Relaxed structures: Cs2MnF6

One point defect at a time was put into Cs2MnF6: F vacancy; Mn vacancy; Cs vacancy. The perfect cell has 36 atoms. Its lattice was held, and the atoms relaxed.

Cs2MnF6 (Fm-3m), spin-polarized, relaxed in PBEsol (GPAW):
{"group": "Fm-3m", "cell": {"a": 8.887}, "sites": [["Cs", "8c", 0.25, 0.25, 0.25], ["F", "24e", 0, 0, 0.2052], ["Mn", "4a", 0, 0, 0]]}

A neutral F vacancy in Cs2MnF6 (Fm-3m), 36-atom cell, spin-polarized, relaxed in PBEsol (GPAW):
{"group": "P4mm", "cell": {"a": 8.887, "c": 8.887}, "sites": [["Cs", "4d", 0.2426, 0.2426, 0.2487], ["Cs", "4d", 0.2562, 0.2562, 0.7513], ["F", "1a", 0, 0, 0.1984], ["F", "1a", 0, 0, 0.7879], ["F", "1b", 0.5, 0.5, 0.7797], ["F", "2c", 0, 0.5, 0.292], ["F", "2c", 0, 0.5, 0.7022], ["F", "4e", 0, 0.2051, 0.9932], ["F", "4e", 0, 0.2948, 0.4978], ["F", "4f", 0.2054, 0.5, 0.4957], ["F", "4f", 0.2936, 0.5, 0.0261], ["Mn", "1a", 0, 0, 0.9917], ["Mn", "1b", 0.5, 0.5, 0.0029], ["Mn", "2c", 0, 0.5, 0.497]]}

A neutral Mn vacancy in Cs2MnF6 (Fm-3m), 36-atom cell, spin-polarized, relaxed in PBEsol (GPAW):
{"group": "C2/m", "cell": {"a": 12.569, "b": 12.569, "c": 8.887, "beta": 90.0}, "sites": [["Cs", "4i", 0.2316, 0.5, 0.2367], ["Cs", "4i", 0.2468, 0, 0.2656], ["Cs", "8j", 0.0028, 0.2448, 0.7436], ["F", "4i", 0.0074, 0.5, 0.7049], ["F", "4i", 0.0588, 0, 0.6234], ["F", "8j", 0.1019, 0.397, 0.4942], ["F", "8j", 0.1286, 0.1161, 0.5206], ["F", "8j", 0.1444, 0.3492, 0.9927], ["F", "8j", 0.1498, 0.1445, 0.9988], ["F", "8j", 0.2454, 0.2513, 0.2048], ["Mn", "2d", 0, 0.5, 0.5], ["Mn", "4e", 0.25, 0.25, 0]]}

A neutral Cs vacancy in Cs2MnF6 (Fm-3m), 36-atom cell, spin-polarized, relaxed in PBEsol (GPAW):
{"group": "P-43m", "cell": {"a": 8.887}, "sites": [["Cs", "1b", 0.5, 0.5, 0.5], ["Cs", "3c", 0, 0.5, 0.5], ["Cs", "3d", 0, 0, 0.5], ["F", "12i", 0.051, 0.2564, 0.2564], ["F", "12i", 0.2541, 0.2541, 0.4581], ["Mn", "4e", 0.2531, 0.2531, 0.2531]]}
